Relaxed structures: VNbO4

The amount of H in VNbO4 was varied, by putting it in place of one O atom (next to 2 Nb and 1 V) in cells of 24 and 12 atoms. In each cell the atoms and the lattice relaxed.

H substituting for O (next to 2 Nb and 1 V) in VNbO4 (P-421m), 6.25% H, spin-polarized, relaxed in r2SCAN (VASP):
24
Lattice="-4.7158 4.7158 -0.0081 -4.6695 -4.6695 0 4.6978 -0.0283 6.0421" pbc="T T T"
O -3.755 -1.34 0.693
O -5.573 1.415 0.681
O -0.995 1.421 0.693
O -3.75 3.238 0.681
Nb -6.967 -0.037 0.84
Nb -2.336 0.001 0.957
O -3.268 -3.736 2.195
O -1.371 -0.963 2.238
V -4.657 -2.347 2.274
O -6.087 -0.917 2.262
O -3.3 0.966 2.29
V -4.681 2.346 2.279
O -0.964 -3.266 3.802
O -3.7 -1.43 3.814
O 0.932 -1.371 3.802
V -2.329 -0.006 3.797
V 2.285 0.049 3.753
O -0.905 1.366 3.814
Nb 0.053 -2.388 5.187
Nb -0.142 2.477 5.195
O -1.402 -0.933 5.319
O -3.282 0.948 5.31
H 1.427 0.908 5.255
O -1.481 3.816 5.276

H substituting for O (next to 2 Nb and 1 V) in VNbO4 (P-421m), 6.25% H, spin-polarized, relaxed in PBEsol (VASP):
24
Lattice="-4.6986 4.6986 -0.0104 -4.6695 -4.6695 0 4.6908 -0.0213 5.9236" pbc="T T T"
O -3.758 -1.36 0.705
O -5.552 1.399 0.7
O -0.975 1.424 0.705
O -3.733 3.218 0.7
Nb -6.995 -0.01 0.816
Nb -2.328 -0.007 0.924
O -3.296 -3.708 2.173
O -1.356 -0.979 2.224
O -6.062 -0.943 2.233
V -4.673 -2.331 2.258
O -3.307 0.972 2.261
V -4.668 2.334 2.272
V 2.316 0.019 3.644
O -0.976 -3.297 3.703
O -3.692 -1.406 3.71
O 0.962 -1.358 3.703
V -2.324 -0.011 3.689
O -0.928 1.358 3.71
Nb 0.027 -2.361 5.093
H 1.436 0.898 5.13
Nb -0.115 2.45 5.097
O -1.402 -0.932 5.175
O -3.262 0.928 5.179
O -1.465 3.799 5.157

H substituting for O (next to 2 Nb and 1 V) in VNbO4 (P-421m), 12.5% H, spin-polarized, relaxed in r2SCAN (VASP):
12
Lattice="4.7129 -0.0422 0.0154 -0.0422 4.7129 -0.0154 0.0193 -0.0193 6.056" pbc="T T T"
O 3.773 1.354 0.675
O 0.939 3.275 0.659
Nb 2.377 4.629 0.954
O 1.411 0.924 2.239
V 0.023 2.313 2.276
O 3.303 3.704 2.263
V 2.337 -0.002 3.814
O 3.772 1.358 3.841
O 0.935 3.277 3.825
Nb 4.589 2.417 5.209
H 1.444 0.892 5.275
O 3.237 3.769 5.306

H substituting for O (next to 2 Nb and 1 V) in VNbO4 (P-421m), 12.5% H, spin-polarized, relaxed in PBEsol (VASP):
12
Lattice="4.6915 -0.0268 0.0156 -0.0268 4.6915 -0.0156 0.0198 -0.0198 5.9472" pbc="T T T"
O 3.771 1.367 0.692
O 0.938 3.253 0.676
Nb 2.371 4.626 0.919
O 1.384 0.948 2.223
V 0.018 2.315 2.266
O 3.311 3.686 2.251
V 2.342 -0.01 3.709
O 3.738 1.346 3.743
O 0.96 3.286 3.727
Nb 4.592 2.405 5.12
H 1.45 0.883 5.169
O 3.233 3.764 5.188
